Relaxed structures: Sr2HfSnO6

Biaxial strain was applied to Sr2HfSnO6 in the (001) plane. Positive strain is tensile. Indices refer to the conventional cell of the ordered crystal (C2/m). The atoms and the rest of the lattice relaxed, so that the only stress is the imposed one.

Sr2HfSnO6 (C2/m), relaxed in AM05 (VASP):
{"group": "C2/m", "cell": {"a": 9.932, "b": 5.749, "c": 5.772, "beta": 125.48}, "sites": [["Hf", "2b", 0, 0.5, 0], ["O", "4i", 0.2496, 0.5, 0.1763], ["O", "8j", 0.0399, 0.2505, 0.2896], ["Sn", "2c", 0, 0, 0.5], ["Sr", "4i", 0.2496, 0.5, 0.7412]]}

Sr2HfSnO6 (C2/m), -1% biaxial strain in the (001) plane, relaxed in PBE (ABINIT):
{"group": "C2/m", "cell": {"a": 9.917, "b": 5.744, "c": 5.829, "beta": 125.0}, "sites": [["Hf", "2b", 0, 0.5, 0], ["O", "4i", 0.2494, 0, 0.8262], ["O", "8j", 0.0416, 0.2507, 0.2918], ["Sn", "2c", 0, 0, 0.5], ["Sr", "4i", 0.2478, 0.5, 0.7394]]}

Sr2HfSnO6 (C2/m), -1% biaxial strain in the (001) plane, relaxed in AM05 (VASP):
{"group": "C2/m", "cell": {"a": 9.832, "b": 5.691, "c": 5.784, "beta": 125.02}, "sites": [["Hf", "2b", 0, 0.5, 0], ["O", "4i", 0.2497, 0, 0.8248], ["O", "8j", 0.0406, 0.2511, 0.2904], ["Sn", "2c", 0, 0, 0.5], ["Sr", "4i", 0.2478, 0.5, 0.7399]]}

Sr2HfSnO6 (C2/m), +1% biaxial strain in the (001) plane, relaxed in PBE (ABINIT):
{"group": "C2/m", "cell": {"a": 9.976, "b": 5.86, "c": 5.81, "beta": 124.76}, "sites": [["Hf", "2b", 0, 0.5, 0], ["O", "4i", 0.2493, 0.5, 0.3232], ["O", "8j", 0.0405, 0.2497, 0.7906], ["Sn", "2c", 0, 0, 0.5], ["Sr", "4i", 0.2487, 0, 0.2393]]}

Sr2HfSnO6 (C2/m), +1% biaxial strain in the (001) plane, relaxed in AM05 (VASP):
{"group": "C2/m", "cell": {"a": 9.887, "b": 5.806, "c": 5.761, "beta": 124.76}, "sites": [["Hf", "2b", 0, 0.5, 0], ["O", "4i", 0.249, 0.5, 0.3206], ["O", "8j", 0.0392, 0.25, 0.7896], ["Sn", "2c", 0, 0, 0.5], ["Sr", "4i", 0.2486, 0, 0.2397]]}

Sr2HfSnO6 (C2/m), +2% biaxial strain in the (001) plane, relaxed in PBE (ABINIT):
{"group": "C2/m", "cell": {"a": 9.929, "b": 5.918, "c": 5.803, "beta": 124.0}, "sites": [["Hf", "2b", 0, 0.5, 0], ["O", "4i", 0.2487, 0.5, 0.3214], ["O", "8j", 0.04, 0.2493, 0.7902], ["Sn", "2c", 0, 0, 0.5], ["Sr", "4i", 0.2469, 0, 0.2371]]}

Sr2HfSnO6 (C2/m), +2% biaxial strain in the (001) plane, relaxed in AM05 (VASP):
{"group": "C2/m", "cell": {"a": 9.837, "b": 5.864, "c": 5.753, "beta": 123.98}, "sites": [["Hf", "2b", 0, 0.5, 0], ["O", "4i", 0.2484, 0.5, 0.3185], ["O", "8j", 0.0386, 0.2495, 0.7891], ["Sn", "2c", 0, 0, 0.5], ["Sr", "4i", 0.2468, 0, 0.2375]]}

Sr2HfSnO6 (C2/m), +2% biaxial strain in the (001) plane, other dimensions held, relaxed in PBE (ABINIT):
{"group": "C2/m", "cell": {"a": 10.049, "b": 5.918, "c": 5.858, "beta": 124.64}, "sites": [["Hf", "2b", 0, 0.5, 0], ["O", "4i", 0.2491, 0.5, 0.321], ["O", "8j", 0.0394, 0.2499, 0.7898], ["Sn", "2c", 0, 0, 0.5], ["Sr", "4i", 0.2484, 0, 0.2388]]}

Sr2HfSnO6 (C2/m), +2% biaxial strain in the (001) plane, other dimensions held, relaxed in AM05 (VASP):
{"group": "C2/m", "cell": {"a": 9.962, "b": 5.864, "c": 5.811, "beta": 124.66}, "sites": [["Hf", "2b", 0, 0.5, 0], ["O", "4i", 0.2488, 0.5, 0.3179], ["O", "8j", 0.0378, 0.2501, 0.7884], ["Sn", "2c", 0, 0, 0.5], ["Sr", "4i", 0.2483, 0, 0.2394]]}
